Relaxed structures: CrPd2Ag

In CrPd2Ag at 16 GPa, every Cr atom was replaced by Mn, Mo or W. Each began in the structure of CrPd2Ag, and the atoms and the lattice relaxed at 16 GPa within its symmetry.

CrPd2Ag (P4/mmm), at 16 GPa, spin-polarized, relaxed in PBEsol (our DFT code):
{"group": "P4/mmm", "cell": {"a": 3.865, "c": 3.659}, "sites": [["Ag", "1c", 0.5, 0.5, 0], ["Cr", "1a", 0, 0, 0], ["Pd", "2e", 0, 0.5, 0.5]]}

CrPd2Ag (P4/mmm), at 16 GPa, spin-polarized, relaxed in HSE06 (our DFT code):
{"group": "P4/mmm", "cell": {"a": 3.942, "c": 3.665}, "sites": [["Ag", "1c", 0.5, 0.5, 0], ["Cr", "1a", 0, 0, 0], ["Pd", "2e", 0, 0.5, 0.5]]}

CrPd2Ag (P4/mmm), at 16 GPa, spin-polarized, relaxed in HSEsol (our DFT code):
{"group": "P4/mmm", "cell": {"a": 3.9, "c": 3.638}, "sites": [["Ag", "1c", 0.5, 0.5, 0], ["Cr", "1a", 0, 0, 0], ["Pd", "2e", 0, 0.5, 0.5]]}

MnPd2Ag (P4/mmm), at 16 GPa, spin-polarized, relaxed in PBEsol (our DFT code):
{"group": "P4/mmm", "cell": {"a": 3.871, "c": 3.654}, "sites": [["Ag", "1c", 0.5, 0.5, 0], ["Mn", "1a", 0, 0, 0], ["Pd", "2e", 0, 0.5, 0.5]]}

MnPd2Ag (P4/mmm), at 16 GPa, spin-polarized, relaxed in r2SCAN (VASP):
{"group": "P4/mmm", "cell": {"a": 3.944, "c": 3.641}, "sites": [["Ag", "1c", 0.5, 0.5, 0], ["Mn", "1a", 0, 0, 0], ["Pd", "2e", 0, 0.5, 0.5]]}

MnPd2Ag (P4/mmm), at 16 GPa, spin-polarized, relaxed in HSE06 (our DFT code):
{"group": "P4/mmm", "cell": {"a": 3.999, "c": 3.589}, "sites": [["Ag", "1c", 0.5, 0.5, 0], ["Mn", "1a", 0, 0, 0], ["Pd", "2e", 0, 0.5, 0.5]]}

MnPd2Ag (P4/mmm), at 16 GPa, spin-polarized, relaxed in HSEsol (our DFT code):
{"group": "P4/mmm", "cell": {"a": 3.95, "c": 3.576}, "sites": [["Ag", "1c", 0.5, 0.5, 0], ["Mn", "1a", 0, 0, 0], ["Pd", "2e", 0, 0.5, 0.5]]}

MoPd2Ag (P4/mmm), at 16 GPa, spin-polarized, relaxed in PBEsol (our DFT code):
{"group": "P4/mmm", "cell": {"a": 3.939, "c": 3.702}, "sites": [["Ag", "1c", 0.5, 0.5, 0], ["Mo", "1a", 0, 0, 0], ["Pd", "2e", 0, 0.5, 0.5]]}

MoPd2Ag (P4/mmm), at 16 GPa, spin-polarized, relaxed in r2SCAN (VASP):
{"group": "P4/mmm", "cell": {"a": 3.977, "c": 3.743}, "sites": [["Ag", "1c", 0.5, 0.5, 0], ["Mo", "1a", 0, 0, 0], ["Pd", "2e", 0, 0.5, 0.5]]}

MoPd2Ag (P4/mmm), at 16 GPa, spin-polarized, relaxed in HSE06 (our DFT code):
{"group": "P4/mmm", "cell": {"a": 4.001, "c": 3.694}, "sites": [["Ag", "1c", 0.5, 0.5, 0], ["Mo", "1a", 0, 0, 0], ["Pd", "2e", 0, 0.5, 0.5]]}

MoPd2Ag (P4/mmm), at 16 GPa, spin-polarized, relaxed in HSEsol (our DFT code):
{"group": "P4/mmm", "cell": {"a": 3.961, "c": 3.672}, "sites": [["Ag", "1c", 0.5, 0.5, 0], ["Mo", "1a", 0, 0, 0], ["Pd", "2e", 0, 0.5, 0.5]]}

WPd2Ag (P4/mmm), at 16 GPa, relaxed in PBEsol (our DFT code):
{"group": "P4/mmm", "cell": {"a": 4.626, "c": 2.704}, "sites": [["Ag", "1c", 0.5, 0.5, 0], ["Pd", "2e", 0, 0.5, 0.5], ["W", "1a", 0, 0, 0]]}

WPd2Ag (P4/mmm), at 16 GPa, relaxed in r2SCAN (VASP):
{"group": "P4/mmm", "cell": {"a": 4.668, "c": 2.715}, "sites": [["Ag", "1c", 0.5, 0.5, 0], ["Pd", "2e", 0, 0.5, 0.5], ["W", "1a", 0, 0, 0]]}

WPd2Ag (P4/mmm), at 16 GPa, relaxed in HSE06 (our DFT code):
{"group": "P4/mmm", "cell": {"a": 4.669, "c": 2.697}, "sites": [["Ag", "1c", 0.5, 0.5, 0], ["Pd", "2e", 0, 0.5, 0.5], ["W", "1a", 0, 0, 0]]}

WPd2Ag (P4/mmm), at 16 GPa, relaxed in HSEsol (our DFT code):
{"group": "P4/mmm", "cell": {"a": 4.632, "c": 2.678}, "sites": [["Ag", "1c", 0.5, 0.5, 0], ["Pd", "2e", 0, 0.5, 0.5], ["W", "1a", 0, 0, 0]]}
